Relaxed structures: B3N2P

One point defect at a time was put into B3N2P: B vacancy (site 1 of 6); N vacancy (site 3 of 4); P-on-N antisite (site 4 of 4). The perfect cell has 36 atoms. Its lattice was held, and the atoms relaxed.

A neutral B vacancy (site 1 of 6) in B3N2P (Cm), 36-atom cell, relaxed in PBEsol (Quantum ESPRESSO):
35
Lattice="-5.0897 -4.1411 0.0283 5.0897 -4.1411 -0.0283 -1.8426 0 6.508" pbc="T T T"
P 1.987 -5.521 0.644
P -2.798 -4.132 0.612
P 2.292 -2.77 0.584
P -0.059 -6.69 0.999
P -0.059 -4.353 0.999
P -0.248 -1.38 0.994
B -4.321 -4.099 1.723
B 0.768 -2.803 1.694
B -1.655 -6.873 2.126
B -1.655 -4.169 2.126
B -1.816 -1.38 2.1
N -1.833 -5.521 2.943
N 3.259 -4.14 2.913
N -1.831 -2.762 2.941
N 0.93 -2.765 3.237
N -4.159 -4.137 3.266
N 0.938 -5.521 3.397
B -3.299 -5.521 3.643
B 1.757 -4.184 3.641
B -3.333 -2.718 3.669
B -0.497 -5.521 3.965
B -5.668 -4.146 3.978
B -0.578 -2.755 3.95
N -0.698 -6.923 4.836
N -0.698 -4.12 4.836
N -0.694 -1.38 4.839
N -3.034 -5.521 5.154
N 2.059 -4.133 5.169
N -3.031 -2.769 5.198
B -2.182 -6.901 5.549
B -2.182 -4.142 5.549
B -2.198 -1.38 5.546
B 0.577 -4.165 5.828
B -4.49 -5.521 5.854
B -4.512 -2.736 5.857

A neutral N vacancy (site 3 of 4) in B3N2P (Cm), 36-atom cell, relaxed in PBEsol (Quantum ESPRESSO):
35
Lattice="-5.0897 -4.1411 0.0283 5.0897 -4.1411 -0.0283 -1.8426 0 6.508" pbc="T T T"
P 2.284 -2.775 0.536
P 2.025 -5.521 0.598
P -2.806 -4.127 0.564
P -0.251 -1.38 0.938
P -0.043 -6.674 1.028
P -0.042 -4.369 1.028
B -4.316 -4.115 1.692
B 0.773 -2.787 1.664
B -1.66 -6.868 2.081
B -1.66 -4.174 2.081
B -1.806 -1.38 2.082
N -1.895 -5.521 2.9
N 3.304 -4.104 2.862
N -1.786 -2.797 2.891
B 0.915 -5.521 3.213
N -4.147 -4.182 3.229
N 0.943 -2.72 3.201
B 1.811 -4.08 3.547
B -3.333 -5.521 3.605
B -3.279 -2.822 3.575
B -0.651 -5.521 3.9
B -5.661 -4.137 3.941
B -0.571 -2.765 3.913
N -0.734 -6.918 4.816
N -0.734 -4.124 4.816
N -0.705 -1.38 4.792
N -3.042 -5.521 5.135
N 2.046 -4.132 5.118
N -3.044 -2.769 5.146
B -2.191 -6.893 5.522
B -2.191 -4.15 5.522
B -2.209 -1.38 5.482
B -4.505 -5.521 5.819
B 0.564 -4.17 5.77
B -4.526 -2.732 5.798

A neutral P-on-N antisite (site 4 of 4) in B3N2P (Cm), 36-atom cell, relaxed in PBEsol (Quantum ESPRESSO):
36
Lattice="-5.0897 -4.1411 0.0283 5.0897 -4.1411 -0.0283 -1.8426 0 6.508" pbc="T T T"
P 2.225 -5.555 0.546
P 2.225 -2.727 0.546
P -2.86 -4.141 0.589
P -0.15 -6.886 1.004
P -0.18 -4.141 1.043
P -0.15 -1.396 1.004
B 0.786 -5.516 1.717
B 0.786 -2.767 1.717
B -4.327 -4.141 1.755
B -1.689 -6.656 1.968
B -1.689 -1.626 1.968
B -1.707 -4.141 2.121
P 3.246 -4.141 2.795
N -1.844 -5.463 2.953
N -1.844 -2.819 2.953
N 0.885 -5.539 3.282
N -4.093 -4.141 3.314
N 0.885 -2.743 3.282
B -3.287 -5.508 3.68
B 1.62 -4.141 3.704
B -3.287 -2.774 3.68
B -0.589 -5.532 3.967
B -0.589 -2.75 3.967
B -5.529 -4.141 4.06
N -0.685 -6.901 4.847
N -0.685 -1.381 4.847
N -0.697 -4.141 4.867
N -3.018 -5.525 5.195
N 2.04 -4.141 5.198
N -3.018 -2.757 5.195
B -2.174 -6.908 5.553
B -2.178 -4.141 5.572
B -2.174 -1.374 5.553
B -4.519 -5.523 5.864
B 0.6 -4.141 5.894
B -4.519 -2.759 5.864
